Relaxed structures: PtTe2

A uniaxial stress strained PtTe2 along [11-20]. Positive strain is tensile. The atoms and the rest of the lattice relaxed, so that the only stress is the imposed one.

PtTe2 (P-3m1), relaxed in optB86b-vdW (VASP):
{"group": "P-3m1", "cell": {"a": 4.072, "c": 5.231}, "sites": [["Pt", "1a", 0, 0, 0], ["Te", "2d", "1/3", "2/3", 0.2614]]}

PtTe2 (P-3m1), relaxed in r2SCAN+SOC (our DFT code):
{"group": "P-3m1", "cell": {"a": 4.042, "c": 5.574}, "sites": [["Pt", "1a", 0, 0, 0], ["Te", "2d", "1/3", "2/3", 0.2457]]}

PtTe2 (P-3m1), relaxed in r2SCAN-L (VASP):
{"group": "P-3m1", "cell": {"a": 4.055, "c": 5.584}, "sites": [["Pt", "1a", 0, 0, 0], ["Te", "2d", "1/3", "2/3", 0.2478]]}

PtTe2 (P-3m1), relaxed in HSE12+SOC (our DFT code):
{"group": "P-3m1", "cell": {"a": 4.019, "c": 5.529}, "sites": [["Pt", "1a", 0, 0, 0], ["Te", "2d", "1/3", "2/3", 0.2444]]}

PtTe2 (P-3m1), -1% uniaxial strain along [11-20], relaxed in r2SCAN (our DFT code):
{"group": "C2/m", "cell": {"a": 7.029, "b": 4.006, "c": 5.558, "beta": 90.63}, "sites": [["Pt", "2a", 0, 0, 0], ["Te", "4i", 0.1656, 0.5, 0.7529]]}

PtTe2 (P-3m1), -1% uniaxial strain along [11-20], relaxed in PBEsol (our DFT code) (doubtful: it relaxed to a cell whose proportions differ from the given one's by over 8%):
{"group": "C2/m", "cell": {"a": 7.032, "b": 4.008, "c": 5.146, "beta": 90.36}, "sites": [["Pt", "2a", 0, 0, 0], ["Te", "4i", 0.1667, 0.5, 0.7375]]}

PtTe2 (P-3m1), -1% uniaxial strain along [11-20], relaxed in optB86b-vdW (VASP):
{"group": "C2/m", "cell": {"a": 7.073, "b": 4.031, "c": 5.257, "beta": 90.39}, "sites": [["Pt", "2a", 0, 0, 0], ["Te", "4i", 0.1665, 0.5, 0.7385]]}

PtTe2 (P-3m1), -1% uniaxial strain along [11-20], relaxed in r2SCAN+SOC (our DFT code):
{"group": "C2/m", "cell": {"a": 7.021, "b": 4.001, "c": 5.62, "beta": 90.58}, "sites": [["Pt", "2a", 0, 0, 0], ["Te", "4i", 0.1658, 0.5, 0.755]]}

PtTe2 (P-3m1), -1% uniaxial strain along [11-20], relaxed in r2SCAN-L (VASP):
{"group": "C2/m", "cell": {"a": 7.045, "b": 4.014, "c": 5.626, "beta": 90.6}, "sites": [["Pt", "2a", 0, 0, 0], ["Te", "4i", 0.1658, 0.5, 0.7528]]}

PtTe2 (P-3m1), -1% uniaxial strain along [11-20], relaxed in HSE06 (our DFT code):
{"group": "C2/m", "cell": {"a": 7.016, "b": 3.997, "c": 5.389, "beta": 90.51}, "sites": [["Pt", "2a", 0, 0, 0], ["Te", "4i", 0.1661, 0.5, 0.7489]]}

PtTe2 (P-3m1), -1% uniaxial strain along [11-20], relaxed in HSE12+SOC (our DFT code):
{"group": "C2/m", "cell": {"a": 6.975, "b": 3.979, "c": 5.608, "beta": 90.47}, "sites": [["Pt", "2a", 0, 0, 0], ["Te", "4i", 0.1662, 0.5, 0.7576]]}

PtTe2 (P-3m1), -1% uniaxial strain along [11-20], relaxed in LDA (SIESTA):
{"group": "C2/m", "cell": {"a": 7.019, "b": 3.999, "c": 5.144, "beta": 90.38}, "sites": [["Pt", "2a", 0, 0, 0], ["Te", "4i", 0.1668, 0.5, 0.7327]]}

PtTe2 (P-3m1), -0.5% uniaxial strain along [11-20], relaxed in r2SCAN (our DFT code):
{"group": "C2/m", "cell": {"a": 7.019, "b": 4.026, "c": 5.537, "beta": 90.33}, "sites": [["Pt", "2a", 0, 0, 0], ["Te", "4i", 0.1661, 0.5, 0.7526]]}

PtTe2 (P-3m1), -0.5% uniaxial strain along [11-20], relaxed in PBEsol (our DFT code):
{"group": "C2/m", "cell": {"a": 7.021, "b": 4.028, "c": 5.134, "beta": 90.18}, "sites": [["Pt", "2a", 0, 0, 0], ["Te", "4i", 0.1667, 0.5, 0.7376]]}

PtTe2 (P-3m1), -0.5% uniaxial strain along [11-20], relaxed in optB86b-vdW (VASP):
{"group": "C2/m", "cell": {"a": 7.063, "b": 4.052, "c": 5.244, "beta": 90.19}, "sites": [["Pt", "2a", 0, 0, 0], ["Te", "4i", 0.1666, 0.5, 0.7386]]}

PtTe2 (P-3m1), -0.5% uniaxial strain along [11-20], relaxed in r2SCAN+SOC (our DFT code):
{"group": "C2/m", "cell": {"a": 7.011, "b": 4.022, "c": 5.596, "beta": 90.3}, "sites": [["Pt", "2a", 0, 0, 0], ["Te", "4i", 0.1662, 0.5, 0.7546]]}

PtTe2 (P-3m1), -0.5% uniaxial strain along [11-20], relaxed in r2SCAN-L (VASP):
{"group": "C2/m", "cell": {"a": 7.035, "b": 4.035, "c": 5.604, "beta": 90.31}, "sites": [["Pt", "2a", 0, 0, 0], ["Te", "4i", 0.1662, 0.5, 0.7525]]}

PtTe2 (P-3m1), -0.5% uniaxial strain along [11-20], relaxed in HSE06 (our DFT code):
{"group": "C2/m", "cell": {"a": 7.004, "b": 4.018, "c": 5.373, "beta": 90.26}, "sites": [["Pt", "2a", 0, 0, 0], ["Te", "4i", 0.1664, 0.5, 0.7487]]}

PtTe2 (P-3m1), -0.5% uniaxial strain along [11-20], relaxed in HSE12+SOC (our DFT code):
{"group": "C2/m", "cell": {"a": 6.968, "b": 3.999, "c": 5.57, "beta": 90.23}, "sites": [["Pt", "2a", 0, 0, 0], ["Te", "4i", 0.1664, 0.5, 0.7567]]}

PtTe2 (P-3m1), -0.5% uniaxial strain along [11-20], relaxed in LDA (SIESTA):
{"group": "C2/m", "cell": {"a": 7.008, "b": 4.02, "c": 5.13, "beta": 90.19}, "sites": [["Pt", "2a", 0, 0, 0], ["Te", "4i", 0.1667, 0.5, 0.7328]]}

PtTe2 (P-3m1), +0.5% uniaxial strain along [11-20], relaxed in r2SCAN (our DFT code):
{"group": "C2/m", "cell": {"a": 6.998, "b": 4.066, "c": 5.498, "beta": 90.25}, "sites": [["Pt", "2a", 0, 0, 0], ["Te", "4i", 0.167, 0.5, 0.248]]}

PtTe2 (P-3m1), +0.5% uniaxial strain along [11-20], relaxed in PBEsol (our DFT code):
{"group": "C2/m", "cell": {"a": 7.001, "b": 4.068, "c": 5.111, "beta": 90.17}, "sites": [["Pt", "2a", 0, 0, 0], ["Te", "4i", 0.1667, 0.5, 0.2621]]}

PtTe2 (P-3m1), +0.5% uniaxial strain along [11-20], relaxed in optB86b-vdW (VASP):
{"group": "C2/m", "cell": {"a": 7.043, "b": 4.092, "c": 5.215, "beta": 90.19}, "sites": [["Pt", "2a", 0, 0, 0], ["Te", "4i", 0.1667, 0.5, 0.2614]]}

PtTe2 (P-3m1), +0.5% uniaxial strain along [11-20], relaxed in r2SCAN+SOC (our DFT code):
{"group": "C2/m", "cell": {"a": 6.991, "b": 4.062, "c": 5.553, "beta": 90.26}, "sites": [["Pt", "2a", 0, 0, 0], ["Te", "4i", 0.167, 0.5, 0.2461]]}

PtTe2 (P-3m1), +0.5% uniaxial strain along [11-20], relaxed in r2SCAN-L (VASP):
{"group": "C2/m", "cell": {"a": 7.014, "b": 4.075, "c": 5.565, "beta": 90.26}, "sites": [["Pt", "2a", 0, 0, 0], ["Te", "4i", 0.167, 0.5, 0.248]]}

PtTe2 (P-3m1), +0.5% uniaxial strain along [11-20], relaxed in HSE06 (our DFT code):
{"group": "C2/m", "cell": {"a": 6.983, "b": 4.058, "c": 5.341, "beta": 90.23}, "sites": [["Pt", "2a", 0, 0, 0], ["Te", "4i", 0.1669, 0.5, 0.2515]]}

PtTe2 (P-3m1), +0.5% uniaxial strain along [11-20], relaxed in HSE12+SOC (our DFT code):
{"group": "C2/m", "cell": {"a": 6.953, "b": 4.039, "c": 5.491, "beta": 90.25}, "sites": [["Pt", "2a", 0, 0, 0], ["Te", "4i", 0.1669, 0.5, 0.2454]]}

PtTe2 (P-3m1), +0.5% uniaxial strain along [11-20], relaxed in LDA (SIESTA):
{"group": "C2/m", "cell": {"a": 6.986, "b": 4.06, "c": 5.106, "beta": 90.19}, "sites": [["Pt", "2a", 0, 0, 0], ["Te", "4i", 0.1666, 0.5, 0.267]]}

PtTe2 (P-3m1), +1% uniaxial strain along [11-20], relaxed in r2SCAN (our DFT code):
{"group": "C2/m", "cell": {"a": 6.988, "b": 4.087, "c": 5.479, "beta": 90.49}, "sites": [["Pt", "2a", 0, 0, 0], ["Te", "4i", 0.1673, 0.5, 0.2482]]}

PtTe2 (P-3m1), +1% uniaxial strain along [11-20], relaxed in PBEsol (our DFT code):
{"group": "C2/m", "cell": {"a": 6.991, "b": 4.089, "c": 5.1, "beta": 90.34}, "sites": [["Pt", "2a", 0, 0, 0], ["Te", "4i", 0.1666, 0.5, 0.2619]]}

PtTe2 (P-3m1), +1% uniaxial strain along [11-20], relaxed in optB86b-vdW (VASP):
{"group": "C2/m", "cell": {"a": 7.033, "b": 4.113, "c": 5.203, "beta": 90.37}, "sites": [["Pt", "2a", 0, 0, 0], ["Te", "4i", 0.1668, 0.5, 0.2614]]}

PtTe2 (P-3m1), +1% uniaxial strain along [11-20], relaxed in r2SCAN+SOC (our DFT code):
{"group": "C2/m", "cell": {"a": 6.981, "b": 4.082, "c": 5.533, "beta": 90.5}, "sites": [["Pt", "2a", 0, 0, 0], ["Te", "4i", 0.1673, 0.5, 0.2464]]}

PtTe2 (P-3m1), +1% uniaxial strain along [11-20], relaxed in r2SCAN-L (VASP):
{"group": "C2/m", "cell": {"a": 7.004, "b": 4.096, "c": 5.545, "beta": 90.51}, "sites": [["Pt", "2a", 0, 0, 0], ["Te", "4i", 0.1673, 0.5, 0.2483]]}

PtTe2 (P-3m1), +1% uniaxial strain along [11-20], relaxed in HSE06 (our DFT code):
{"group": "C2/m", "cell": {"a": 6.972, "b": 4.078, "c": 5.328, "beta": 90.45}, "sites": [["Pt", "2a", 0, 0, 0], ["Te", "4i", 0.167, 0.5, 0.2515]]}

PtTe2 (P-3m1), +1% uniaxial strain along [11-20], relaxed in HSE12+SOC (our DFT code):
{"group": "C2/m", "cell": {"a": 6.943, "b": 4.06, "c": 5.465, "beta": 90.48}, "sites": [["Pt", "2a", 0, 0, 0], ["Te", "4i", 0.1672, 0.5, 0.246]]}

PtTe2 (P-3m1), +1% uniaxial strain along [11-20], relaxed in LDA (SIESTA):
{"group": "C2/m", "cell": {"a": 6.975, "b": 4.08, "c": 5.095, "beta": 90.37}, "sites": [["Pt", "2a", 0, 0, 0], ["Te", "4i", 0.1666, 0.5, 0.2668]]}

PtTe2 (P-3m1), +1% uniaxial strain along [11-20], other dimensions held, relaxed in r2SCAN (our DFT code):
{"group": "C2/m", "cell": {"a": 7.008, "b": 4.087, "c": 5.517, "beta": 90.0}, "sites": [["Pt", "2a", 0, 0, 0], ["Te", "4i", 0.1659, 0.5, 0.2463]]}

PtTe2 (P-3m1), +1% uniaxial strain along [11-20], other dimensions held, relaxed in PBEsol (our DFT code):
{"group": "C2/m", "cell": {"a": 7.011, "b": 4.089, "c": 5.121, "beta": 90.0}, "sites": [["Pt", "2a", 0, 0, 0], ["Te", "4i", 0.166, 0.5, 0.2607]]}

PtTe2 (P-3m1), +1% uniaxial strain along [11-20], other dimensions held, relaxed in optB86b-vdW (VASP):
{"group": "C2/m", "cell": {"a": 7.053, "b": 4.113, "c": 5.228, "beta": 90.0}, "sites": [["Pt", "2a", 0, 0, 0], ["Te", "4i", 0.166, 0.5, 0.2601]]}

PtTe2 (P-3m1), +1% uniaxial strain along [11-20], other dimensions held, relaxed in r2SCAN+SOC (our DFT code):
{"group": "C2/m", "cell": {"a": 7.001, "b": 4.082, "c": 5.575, "beta": 90.0}, "sites": [["Pt", "2a", 0, 0, 0], ["Te", "4i", 0.166, 0.5, 0.2443]]}

PtTe2 (P-3m1), +1% uniaxial strain along [11-20], other dimensions held, relaxed in r2SCAN-L (VASP):
{"group": "C2/m", "cell": {"a": 7.024, "b": 4.096, "c": 5.59, "beta": 90.0}, "sites": [["Pt", "2a", 0, 0, 0], ["Te", "4i", 0.1659, 0.5, 0.2461]]}

PtTe2 (P-3m1), +1% uniaxial strain along [11-20], other dimensions held, relaxed in HSE06 (our DFT code):
{"group": "C2/m", "cell": {"a": 6.994, "b": 4.078, "c": 5.355, "beta": 90.0}, "sites": [["Pt", "2a", 0, 0, 0], ["Te", "4i", 0.1659, 0.5, 0.25]]}

PtTe2 (P-3m1), +1% uniaxial strain along [11-20], other dimensions held, relaxed in HSE12+SOC (our DFT code):
{"group": "C2/m", "cell": {"a": 6.962, "b": 4.06, "c": 5.515, "beta": 90.0}, "sites": [["Pt", "2a", 0, 0, 0], ["Te", "4i", 0.1659, 0.5, 0.2435]]}

PtTe2 (P-3m1), +1% uniaxial strain along [11-20], other dimensions held, relaxed in LDA (SIESTA):
{"group": "C2/m", "cell": {"a": 6.997, "b": 4.08, "c": 5.118, "beta": 90.0}, "sites": [["Pt", "2a", 0, 0, 0], ["Te", "4i", 0.1658, 0.5, 0.2657]]}
